Relaxed structures: TiMo7N8

In TiMo7N8, one N atom in 16 (site 2 of 4) was replaced by C, F or P. All runs used one cell of 32 atoms, in which the atoms and the lattice relaxed.

C substituting for N (site 2 of 4) in TiMo7N8 (P3m1), 1 in 16, relaxed in r2SCAN:
32
Lattice="5.7655 0.009 0.0035 -2.875 4.9796 0 0.0069 0.004 11.1775" pbc="T T T"
N 2.879 1.662 1.246
C 1.438 4.15 1.329
N 0.007 1.638 1.389
N -1.453 4.167 1.389
Mo 2.973 0.093 2.744
Mo 1.567 2.528 2.744
Mo 2.815 4.945 2.737
Mo 4.211 2.431 2.759
N 0.01 3.326 4.031
N 1.443 0.833 4.177
N 4.345 0.842 4.224
N 2.901 3.342 4.224
Ti 0.044 0.025 5.535
Mo 1.329 2.513 5.529
Mo -1.301 2.568 5.547
Mo -0.034 4.874 5.529
N 2.898 1.673 6.814
N 1.446 4.154 6.908
N 0.01 1.637 6.987
N -1.452 4.169 6.987
Mo 2.957 0.121 8.335
Mo 4.215 2.434 8.344
Mo 1.584 2.5 8.335
Mo 2.789 4.93 8.331
N 0.02 3.331 9.617
N 1.431 0.826 9.697
N 4.333 0.851 9.81
N 2.904 3.327 9.81
Ti 0.033 0.019 11.115
Mo 1.346 2.53 11.13
Mo -1.305 2.566 11.137
Mo -0.011 4.88 11.13

C substituting for N (site 2 of 4) in TiMo7N8 (P3m1), 1 in 16, relaxed in PBE:
32
Lattice="5.7486 0.0048 0.0015 -2.8701 4.9712 0 0.003 0.0017 11.2779" pbc="T T T"
N 2.868 1.656 1.304
C 1.437 4.144 1.343
N 0.004 1.639 1.378
N -1.449 4.155 1.378
Mo 2.938 0.041 2.774
Mo 1.505 2.524 2.774
Mo 4.244 2.45 2.773
Mo 2.837 4.952 2.751
N 0.006 3.318 4.117
N 1.434 0.828 4.209
N 4.322 0.833 4.227
N 2.882 3.326 4.227
Ti 0.02 0.012 5.574
Mo -1.349 2.535 5.588
Mo 1.374 2.489 5.595
Mo -0.028 4.917 5.595
N 2.883 1.664 6.928
N 0.005 1.638 7.024
N 1.444 4.148 6.971
N -1.449 4.156 7.024
Mo 2.928 0.063 8.415
Mo 4.241 2.448 8.413
Mo 1.518 2.504 8.415
Mo 2.818 4.941 8.395
N 1.428 0.824 9.786
N 0.01 3.32 9.755
N 4.316 0.837 9.866
N 2.883 3.32 9.866
Ti 0.022 0.013 11.207
Mo -1.357 2.531 11.231
Mo 1.385 2.505 11.241
Mo -0.008 4.918 11.241

F substituting for N (site 2 of 4) in TiMo7N8 (P3m1), 1 in 16, relaxed in r2SCAN:
32
Lattice="5.7714 0.0095 0.0046 -2.8775 4.9839 0 0.009 0.0052 11.2866" pbc="T T T"
F 1.457 4.164 1.025
N 2.879 1.662 1.26
N -0.001 1.64 1.428
N -1.457 4.163 1.428
Mo 4.193 2.421 2.795
Mo 0.121 0.07 2.886
Mo 2.833 0.128 2.859
Mo 1.528 2.389 2.859
N -0.001 3.322 4.081
N 1.455 0.84 4.246
N 4.363 0.841 4.273
N 2.909 3.358 4.273
Ti 0.01 0.006 5.632
Mo 1.348 2.544 5.607
Mo -1.303 2.57 5.614
Mo 0 4.879 5.607
N 2.895 1.672 6.906
N 1.459 4.165 6.969
N 0.019 1.649 7.07
N -1.44 4.176 7.07
Mo 3.01 0.08 8.403
Mo 4.21 2.43 8.436
Mo 1.575 2.567 8.403
Mo 2.779 4.927 8.423
N 1.407 0.812 9.713
N 0.024 3.337 9.749
N 4.335 0.861 9.911
N 2.913 3.324 9.911
Mo 2.68 0.023 11.142
Mo 1.36 2.31 11.142
Ti 0.159 0.092 11.198
Mo -1.273 2.587 11.265

F substituting for N (site 2 of 4) in TiMo7N8 (P3m1), 1 in 16, relaxed in PBE:
32
Lattice="5.7645 0.0075 0.0054 -2.8758 4.981 0 0.0104 0.006 11.3757" pbc="T T T"
F 1.463 4.165 1.006
N 2.878 1.662 1.324
N 0.001 1.646 1.401
N -1.45 4.158 1.401
Mo 4.249 2.453 2.794
Mo 0.102 0.059 2.897
Mo 2.828 0.086 2.899
Mo 1.489 2.406 2.899
N 1.437 0.829 4.247
N 0.007 3.325 4.189
N 4.345 0.841 4.272
N 2.901 3.342 4.272
Mo -1.359 2.536 5.643
Ti 0.014 0.008 5.681
Mo 1.424 2.472 5.676
Mo -0.023 4.979 5.676
N 1.453 4.16 7.008
N 0.017 1.65 7.104
N 2.894 1.671 7.052
N -1.439 4.17 7.104
Mo 4.268 2.464 8.494
Mo 1.507 2.597 8.48
Mo 2.794 4.934 8.485
Mo 0.127 4.988 8.48
N 1.414 0.817 9.803
N 0.015 3.329 9.888
N 4.331 0.85 9.954
N 2.902 3.325 9.954
Ti 0.145 0.084 11.266
Mo 2.711 0.073 11.25
Mo 1.419 2.311 11.25
Mo -1.346 2.543 11.33

P substituting for N (site 2 of 4) in TiMo7N8 (P3m1), 1 in 16, relaxed in r2SCAN:
32
Lattice="5.83 0.0092 -0.0071 -2.9071 5.0352 0 -0.0139 -0.008 11.2593" pbc="T T T"
N 2.905 1.677 1.253
N 0.007 1.657 1.393
N -1.468 4.213 1.393
P 1.469 4.205 1.376
Mo 0.155 0.089 2.819
Mo 2.806 0.139 2.829
Mo 1.523 2.36 2.829
Mo 4.25 2.454 2.778
N -0.032 3.338 4.075
N 4.374 0.842 4.25
N 2.917 3.367 4.25
N 1.435 0.828 4.383
Mo -1.34 2.583 5.59
Mo 1.308 2.58 5.582
Mo -0.019 4.878 5.582
Ti 2.894 5.027 5.584
N 2.913 1.682 6.858
N -0.001 1.655 7.021
N -1.474 4.207 7.021
N 1.456 4.197 6.964
Mo 3.004 0.131 8.372
Mo 4.238 2.447 8.38
Mo 1.616 2.536 8.372
Mo 2.799 4.973 8.365
N 1.417 0.818 9.638
N 0.017 3.367 9.682
N 4.376 0.879 9.84
N 2.949 3.35 9.84
Ti 0.127 0.073 11.119
Mo 1.365 2.39 11.131
Mo -0.155 5.022 11.131
Mo -1.312 2.599 11.212

P substituting for N (site 2 of 4) in TiMo7N8 (P3m1), 1 in 16, relaxed in PBE:
32
Lattice="5.8162 0.0052 -0.0007 -2.9036 5.0292 0 -0.0013 -0.0008 11.3561" pbc="T T T"
N 2.904 1.677 1.311
N 0.009 1.657 1.387
N -1.464 4.209 1.387
P 1.464 4.198 1.381
Mo 0.141 0.081 2.837
Mo 4.292 2.478 2.799
Mo 2.807 0.107 2.866
Mo 1.496 2.378 2.866
N -0.019 3.342 4.153
N 4.365 0.844 4.268
N 2.914 3.358 4.268
N 1.442 0.832 4.396
Mo -1.369 2.563 5.636
Mo 1.35 2.563 5.646
Mo -0.009 4.917 5.646
Ti 2.891 5.022 5.63
N 2.904 1.677 6.967
N 1.462 4.197 7.028
N 0.004 1.66 7.068
N -1.464 4.203 7.068
Mo 2.829 4.986 8.428
Mo 2.993 0.082 8.456
Mo 4.266 2.463 8.459
Mo 1.568 2.551 8.456
N 1.424 0.822 9.741
N 0.014 3.361 9.805
N 4.372 0.869 9.906
N 2.939 3.351 9.906
Mo 2.784 0.031 11.238
Ti 0.104 0.06 11.193
Mo 1.419 2.396 11.238
Mo -1.352 2.572 11.306
